Relaxed structures: AgAlTe2

The Al and Ag atoms of AgAlTe2 were arranged in different patterns on the sites that they share. All patterns used one cell of 16 atoms with 8 of these sites, and the atoms and the lattice relaxed.

AgAlTe2 (Fdd2), relaxed in r2SCAN (VASP):
{"group": "Fdd2", "cell": {"a": 9.008, "b": 9.008, "c": 12.098}, "sites": [["Ag", "8a", 0, 0, 0.25], ["Al", "8a", 0, 0, 0.75], ["Te", "16b", 0.0108, 0.2392, 0.875]]}

AgAlTe2 (started in Fdd2), relaxed in PBEsol (VASP) (doubtful: it relaxed to a cell whose proportions differ from the given one's by over 8%):
{"group": "I-42d", "cell": {"a": 6.284, "c": 12.118}, "sites": [["Ag", "4a", 0, 0, 0], ["Al", "4b", 0, 0, 0.5], ["Te", "8d", 0.2348, 0.75, 0.625]]}

AgAlTe2 (Cm), relaxed in r2SCAN (VASP):
{"group": "Cm", "cell": {"a": 7.733, "b": 4.459, "c": 7.692, "beta": 109.6}, "sites": [["Ag", "2a", 0.0059, 0, 0.0174], ["Al", "2a", 0.4924, 0, 0.4773], ["Te", "2a", 0.3749, 0.5, 0.6247], ["Te", "2a", 0.3768, 0, 0.1306]]}

AgAlTe2 (Cm), relaxed in PBEsol (VASP) (doubtful: it relaxed to a cell whose proportions differ from the given one's by over 8%):
{"group": "Cm", "cell": {"a": 7.701, "b": 4.442, "c": 7.572, "beta": 109.82}, "sites": [["Ag", "2a", 0.0066, 0, 0.0201], ["Al", "2a", 0.493, 0, 0.4785], ["Te", "2a", 0.3743, 0, 0.1237], ["Te", "2a", 0.3762, 0.5, 0.6277]]}
